Relaxed structures: YSc2N3

Biaxial strain was applied to YSc2N3 in the (110) plane. Positive strain is tensile. Indices refer to the conventional cell of the ordered crystal (I4/mmm). On the cubic axes of the simpler crystal in which Sc and Y aren't told apart, (110) is of the type {100}. The atoms and the rest of the lattice relaxed, so that the only stress is the imposed one.

YSc2N3 (I4/mmm), -0.75% biaxial strain in the (110) plane, relaxed in PBEsol (Quantum ESPRESSO):
{"group": "Fmmm", "cell": {"a": 4.592, "b": 4.644, "c": 13.677}, "sites": [["N", "4b", 0, 0, 0.5], ["N", "8i", 0, 0, 0.1723], ["Sc", "8i", 0, 0, 0.3293], ["Y", "4a", 0, 0, 0]]}

YSc2N3 (I4/mmm), -1.5% biaxial strain in the (110) plane, relaxed in PBEsol (Quantum ESPRESSO):
{"group": "Fmmm", "cell": {"a": 4.557, "b": 4.662, "c": 13.574}, "sites": [["N", "4b", 0, 0, 0.5], ["N", "8i", 0, 0, 0.1722], ["Sc", "8i", 0, 0, 0.3295], ["Y", "4a", 0, 0, 0]]}

YSc2N3 (I4/mmm), -2.25% biaxial strain in the (110) plane, relaxed in PBEsol (Quantum ESPRESSO):
{"group": "Fmmm", "cell": {"a": 4.522, "b": 4.68, "c": 13.471}, "sites": [["N", "4b", 0, 0, 0.5], ["N", "8i", 0, 0, 0.1722], ["Sc", "8i", 0, 0, 0.3298], ["Y", "4a", 0, 0, 0]]}

YSc2N3 (I4/mmm), -2.25% biaxial strain in the (110) plane, other dimensions held, relaxed in PBEsol (Quantum ESPRESSO):
{"group": "Fmmm", "cell": {"a": 4.522, "b": 4.626, "c": 13.471}, "sites": [["N", "4b", 0, 0, 0.5], ["N", "8i", 0, 0, 0.1721], ["Sc", "8i", 0, 0, 0.3298], ["Y", "4a", 0, 0, 0]]}
